Relaxed structures: BaPdInGa

In BaPdInGa, every In atom was replaced by Al, Cd or Hg. Each began in the structure of BaPdInGa, and the atoms and the lattice relaxed within its symmetry.

BaPdInGa (R3m), relaxed in N12 (VASP):
{"group": "R3m", "cell": {"a": 4.51, "c": 17.924}, "sites": [["Ba", "3a", 0, 0, 0.9999], ["Ga", "3a", 0, 0, 0.4612], ["In", "3a", 0, 0, 0.1987], ["Pd", "3a", 0, 0, 0.803]]}

BaPdInGa (R3m), relaxed in HSE06 (our DFT code):
{"group": "R3m", "cell": {"a": 4.543, "c": 18.312}, "sites": [["Ba", "3a", 0, 0, 0.9991], ["Ga", "3a", 0, 0, 0.4617], ["In", "3a", 0, 0, 0.1967], ["Pd", "3a", 0, 0, 0.8052]]}

BaPdInGa (R3m), relaxed in WC (SIESTA):
{"group": "R3m", "cell": {"a": 4.508, "c": 17.899}, "sites": [["Ba", "3a", 0, 0, 0.9996], ["Ga", "3a", 0, 0, 0.459], ["In", "3a", 0, 0, 0.2003], ["Pd", "3a", 0, 0, 0.8038]]}

BaPdAlGa (R3m), relaxed in r2SCAN (our DFT code):
{"group": "R3m", "cell": {"a": 4.408, "c": 18.138}, "sites": [["Al", "3a", 0, 0, 0.8139], ["Ba", "3a", 0, 0, 0.0044], ["Ga", "3a", 0, 0, 0.5335], ["Pd", "3a", 0, 0, 0.1855]]}

BaPdAlGa (R3m), relaxed in PBEsol (our DFT code):
{"group": "R3m", "cell": {"a": 4.379, "c": 17.81}, "sites": [["Al", "3a", 0, 0, 0.1872], ["Ba", "3a", 0, 0, 0.9961], ["Ga", "3a", 0, 0, 0.4647], ["Pd", "3a", 0, 0, 0.8147]]}

BaPdAlGa (R3m), relaxed in r2SCAN+SOC (our DFT code):
{"group": "R3m", "cell": {"a": 4.408, "c": 18.132}, "sites": [["Al", "3a", 0, 0, 0.1861], ["Ba", "3a", 0, 0, 0.9956], ["Ga", "3a", 0, 0, 0.4665], ["Pd", "3a", 0, 0, 0.8145]]}

BaPdAlGa (R3m), relaxed in HSE06 (our DFT code):
{"group": "R3m", "cell": {"a": 4.433, "c": 18.027}, "sites": [["Al", "3a", 0, 0, 0.8146], ["Ba", "3a", 0, 0, 0.0051], ["Ga", "3a", 0, 0, 0.5301], ["Pd", "3a", 0, 0, 0.1874]]}

BaPdCdGa (R3m), relaxed in PBEsol (our DFT code):
{"group": "R3m", "cell": {"a": 4.513, "c": 17.374}, "sites": [["Ba", "3a", 0, 0, 0.0004], ["Cd", "3a", 0, 0, 0.8056], ["Ga", "3a", 0, 0, 0.534], ["Pd", "3a", 0, 0, 0.1973]]}

BaPdCdGa (R3m), relaxed in r2SCAN+SOC (our DFT code):
{"group": "R3m", "cell": {"a": 4.55, "c": 17.73}, "sites": [["Ba", "3a", 0, 0, 0.0004], ["Cd", "3a", 0, 0, 0.8069], ["Ga", "3a", 0, 0, 0.5324], ["Pd", "3a", 0, 0, 0.1975]]}

BaPdCdGa (R3m), relaxed in HSE06 (our DFT code):
{"group": "R3m", "cell": {"a": 4.599, "c": 17.628}, "sites": [["Ba", "3a", 0, 0, 0.9995], ["Cd", "3a", 0, 0, 0.1913], ["Ga", "3a", 0, 0, 0.4678], ["Pd", "3a", 0, 0, 0.804]]}

BaPdHgGa (R3m), relaxed in PBEsol (our DFT code):
{"group": "R3m", "cell": {"a": 4.498, "c": 17.271}, "sites": [["Ba", "3a", 0, 0, 0.0007], ["Ga", "3a", 0, 0, 0.5323], ["Hg", "3a", 0, 0, 0.8003], ["Pd", "3a", 0, 0, 0.204]]}

BaPdHgGa (R3m), relaxed in N12 (VASP):
{"group": "R3m", "cell": {"a": 4.567, "c": 17.083}, "sites": [["Ba", "3a", 0, 0, 0.9999], ["Ga", "3a", 0, 0, 0.5336], ["Hg", "3a", 0, 0, 0.7995], ["Pd", "3a", 0, 0, 0.2042]]}

BaPdHgGa (R3m), relaxed in r2SCAN+SOC (our DFT code):
{"group": "R3m", "cell": {"a": 4.519, "c": 17.632}, "sites": [["Ba", "3a", 0, 0, 0.9984], ["Ga", "3a", 0, 0, 0.4694], ["Hg", "3a", 0, 0, 0.1988], ["Pd", "3a", 0, 0, 0.7961]]}

BaPdHgGa (R3m), relaxed in HSE06 (our DFT code):
{"group": "R3m", "cell": {"a": 4.569, "c": 17.553}, "sites": [["Ba", "3a", 0, 0, 0.9992], ["Ga", "3a", 0, 0, 0.4695], ["Hg", "3a", 0, 0, 0.1976], ["Pd", "3a", 0, 0, 0.7964]]}

BaPdHgGa (R3m), relaxed in WC (SIESTA):
{"group": "R3m", "cell": {"a": 4.521, "c": 17.119}, "sites": [["Ba", "3a", 0, 0, 0.9984], ["Ga", "3a", 0, 0, 0.4695], ["Hg", "3a", 0, 0, 0.1996], ["Pd", "3a", 0, 0, 0.7952]]}

BaPdCdGa (R3m), held on the lattice of BaPdInGa, relaxed in r2SCAN (our DFT code):
{"group": "R3m", "cell": {"a": 4.513, "c": 18.354}, "sites": [["Ba", "3a", 0, 0, 0.9987], ["Cd", "3a", 0, 0, 0.8062], ["Ga", "3a", 0, 0, 0.5322], ["Pd", "3a", 0, 0, 0.2002]]}

BaPdCdGa (R3m), held on the lattice of BaPdInGa, relaxed in PBEsol (our DFT code):
{"group": "R3m", "cell": {"a": 4.473, "c": 18.028}, "sites": [["Ba", "3a", 0, 0, 0.0014], ["Cd", "3a", 0, 0, 0.1948], ["Ga", "3a", 0, 0, 0.4662], ["Pd", "3a", 0, 0, 0.8003]]}

BaPdCdGa (R3m), held on the lattice of BaPdInGa, relaxed in r2SCAN+SOC (our DFT code):
{"group": "R3m", "cell": {"a": 4.513, "c": 18.342}, "sites": [["Ba", "3a", 0, 0, 0.0012], ["Cd", "3a", 0, 0, 0.1937], ["Ga", "3a", 0, 0, 0.468], ["Pd", "3a", 0, 0, 0.7997]]}

BaPdCdGa (R3m), held on the lattice of BaPdInGa, relaxed in HSE06 (our DFT code):
{"group": "R3m", "cell": {"a": 4.543, "c": 18.309}, "sites": [["Ba", "3a", 0, 0, 0.0016], ["Cd", "3a", 0, 0, 0.192], ["Ga", "3a", 0, 0, 0.4681], ["Pd", "3a", 0, 0, 0.8009]]}
